Relaxed structures: Ta5WCo4

In Ta5WCo4, every Ta atom was replaced by Al, Ti or Nb. Each began in the structure of Ta5WCo4, and the atoms and the lattice relaxed within its symmetry.

Ta5WCo4 (P4/mmm), relaxed in vdW-DF3-opt1 (Quantum ESPRESSO):
{"group": "P4/mmm", "cell": {"a": 3.171, "c": 14.307}, "sites": [["Co", "2h", 0.5, 0.5, 0.0955], ["Co", "2h", 0.5, 0.5, 0.2862], ["Ta", "1a", 0, 0, 0], ["Ta", "2g", 0, 0, 0.1913], ["Ta", "2g", 0, 0, 0.3904], ["W", "1d", 0.5, 0.5, 0.5]]}

Ta5WCo4 (P4/mmm), relaxed in r2SCAN+rVV10 (our DFT code):
{"group": "P4/mmm", "cell": {"a": 3.171, "c": 14.364}, "sites": [["Co", "2h", 0.5, 0.5, 0.0956], ["Co", "2h", 0.5, 0.5, 0.2863], ["Ta", "1a", 0, 0, 0], ["Ta", "2g", 0, 0, 0.1912], ["Ta", "2g", 0, 0, 0.3907], ["W", "1d", 0.5, 0.5, 0.5]]}

Ta5WCo4 (P4/mmm), relaxed in HSE06 (our DFT code):
{"group": "P4/mmm", "cell": {"a": 3.18, "c": 14.33}, "sites": [["Co", "2h", 0.5, 0.5, 0.0951], ["Co", "2h", 0.5, 0.5, 0.2849], ["Ta", "1a", 0, 0, 0], ["Ta", "2g", 0, 0, 0.1899], ["Ta", "2g", 0, 0, 0.3906], ["W", "1d", 0.5, 0.5, 0.5]]}

Ta5WCo4 (P4/mmm), relaxed in HISS (our DFT code):
{"group": "P4/mmm", "cell": {"a": 3.164, "c": 14.426}, "sites": [["Co", "2h", 0.5, 0.5, 0.0957], ["Co", "2h", 0.5, 0.5, 0.286], ["Ta", "1a", 0, 0, 0], ["Ta", "2g", 0, 0, 0.1896], ["Ta", "2g", 0, 0, 0.3908], ["W", "1d", 0.5, 0.5, 0.5]]}

Al5WCo4 (P4/mmm), relaxed in r2SCAN (our DFT code):
{"group": "P4/mmm", "cell": {"a": 2.804, "c": 15.305}, "sites": [["Al", "1a", 0, 0, 0], ["Al", "2g", 0, 0, 0.1865], ["Al", "2g", 0, 0, 0.3717], ["Co", "2h", 0.5, 0.5, 0.0931], ["Co", "2h", 0.5, 0.5, 0.2807], ["W", "1d", 0.5, 0.5, 0.5]]}

Al5WCo4 (P4/mmm), relaxed in PBEsol (our DFT code):
{"group": "P4/mmm", "cell": {"a": 2.781, "c": 15.546}, "sites": [["Al", "1a", 0, 0, 0], ["Al", "2g", 0, 0, 0.1856], ["Al", "2g", 0, 0, 0.3709], ["Co", "2h", 0.5, 0.5, 0.0924], ["Co", "2h", 0.5, 0.5, 0.2791], ["W", "1d", 0.5, 0.5, 0.5]]}

Al5WCo4 (P4/mmm), relaxed in vdW-DF3-opt1 (Quantum ESPRESSO):
{"group": "P4/mmm", "cell": {"a": 2.776, "c": 15.623}, "sites": [["Al", "1a", 0, 0, 0], ["Al", "2g", 0, 0, 0.1852], ["Al", "2g", 0, 0, 0.3703], ["Co", "2h", 0.5, 0.5, 0.0921], ["Co", "2h", 0.5, 0.5, 0.2783], ["W", "1d", 0.5, 0.5, 0.5]]}

Al5WCo4 (P4/mmm), relaxed in r2SCAN+rVV10 (our DFT code):
{"group": "P4/mmm", "cell": {"a": 2.805, "c": 15.205}, "sites": [["Al", "1a", 0, 0, 0], ["Al", "2g", 0, 0, 0.1868], ["Al", "2g", 0, 0, 0.3721], ["Co", "2h", 0.5, 0.5, 0.0933], ["Co", "2h", 0.5, 0.5, 0.2813], ["W", "1d", 0.5, 0.5, 0.5]]}

Al5WCo4 (P4/mmm), relaxed in HISS (our DFT code):
{"group": "P4/mmm", "cell": {"a": 2.794, "c": 14.973}, "sites": [["Al", "1a", 0, 0, 0], ["Al", "2g", 0, 0, 0.1867], ["Al", "2g", 0, 0, 0.3719], ["Co", "2h", 0.5, 0.5, 0.0933], ["Co", "2h", 0.5, 0.5, 0.2809], ["W", "1d", 0.5, 0.5, 0.5]]}

Ti5WCo4 (P4/mmm), relaxed in vdW-DF3-opt1 (Quantum ESPRESSO):
{"group": "P4/mmm", "cell": {"a": 3.014, "c": 14.59}, "sites": [["Co", "2h", 0.5, 0.5, 0.0959], ["Co", "2h", 0.5, 0.5, 0.2865], ["Ti", "1a", 0, 0, 0], ["Ti", "2g", 0, 0, 0.1934], ["Ti", "2g", 0, 0, 0.3908], ["W", "1d", 0.5, 0.5, 0.5]]}

Ti5WCo4 (P4/mmm), relaxed in r2SCAN+rVV10 (our DFT code):
{"group": "P4/mmm", "cell": {"a": 3.021, "c": 14.674}, "sites": [["Co", "2h", 0.5, 0.5, 0.0958], ["Co", "2h", 0.5, 0.5, 0.2863], ["Ti", "1a", 0, 0, 0], ["Ti", "2g", 0, 0, 0.1936], ["Ti", "2g", 0, 0, 0.3913], ["W", "1d", 0.5, 0.5, 0.5]]}

Ti5WCo4 (P4/mmm), relaxed in HISS (our DFT code):
{"group": "P4/mmm", "cell": {"a": 3.009, "c": 14.737}, "sites": [["Co", "2h", 0.5, 0.5, 0.0955], ["Co", "2h", 0.5, 0.5, 0.2851], ["Ti", "1a", 0, 0, 0], ["Ti", "2g", 0, 0, 0.1933], ["Ti", "2g", 0, 0, 0.3922], ["W", "1d", 0.5, 0.5, 0.5]]}

Nb5WCo4 (P4/mmm), relaxed in vdW-DF3-opt1 (Quantum ESPRESSO):
{"group": "P4/mmm", "cell": {"a": 3.186, "c": 14.187}, "sites": [["Co", "2h", 0.5, 0.5, 0.0953], ["Co", "2h", 0.5, 0.5, 0.2858], ["Nb", "1a", 0, 0, 0], ["Nb", "2g", 0, 0, 0.1892], ["Nb", "2g", 0, 0, 0.3894], ["W", "1d", 0.5, 0.5, 0.5]]}

Nb5WCo4 (P4/mmm), relaxed in r2SCAN+rVV10 (our DFT code):
{"group": "P4/mmm", "cell": {"a": 3.193, "c": 14.213}, "sites": [["Co", "2h", 0.5, 0.5, 0.0952], ["Co", "2h", 0.5, 0.5, 0.2856], ["Nb", "1a", 0, 0, 0], ["Nb", "2g", 0, 0, 0.1887], ["Nb", "2g", 0, 0, 0.3895], ["W", "1d", 0.5, 0.5, 0.5]]}
